Relaxed structures: Nb2Te3

In Nb2Te3, a fraction x of the Te atoms was replaced by S. Every composition used one cell of 10 atoms with 6 of these sites, and the atoms and the lattice relaxed.

Nb2Te3 (C2/m), relaxed in PBEsol (GPAW):
{"group": "C2/m", "cell": {"a": 14.864, "b": 3.637, "c": 10.489, "beta": 124.14}, "sites": [["Nb", "4i", 0.1622, 0, 0.3781], ["Nb", "4i", 0.2432, 0.5, 0.874], ["Te", "4i", 0.0845, 0, 0.8189], ["Te", "4i", 0.1221, 0.5, 0.1472], ["Te", "4i", 0.1284, 0.5, 0.5451]]}
